Relaxed structures: InAlP2

Films of InAlP2 with (11-20) faces were cut to different thicknesses. Each has the bulk's composition, and bare surfaces. Indices refer to the conventional cell of the ordered crystal (R3m). On the cubic axes of the simpler crystal in which Al and In aren't told apart, (11-20) is of the type {110}. The in-plane lattice was held at the bulk's, and all atoms relaxed.

The (11-20) surface of InAlP2 (R3m), 4.1 Å film, relaxed in PBE (VASP):
8
Lattice="7.0239 0.0037 0 -2.3381 6.6127 0 0 0 15.0256" pbc="T T F"
P 0.896 4.193 6.185
P 5.768 1.023 6.415
Al -0.967 3.212 7.212
In 1.334 6.456 7.229
In 2.503 3.15 7.797
Al -2.137 6.518 7.814
P 4.599 4.33 8.611
P 2.065 0.887 8.84
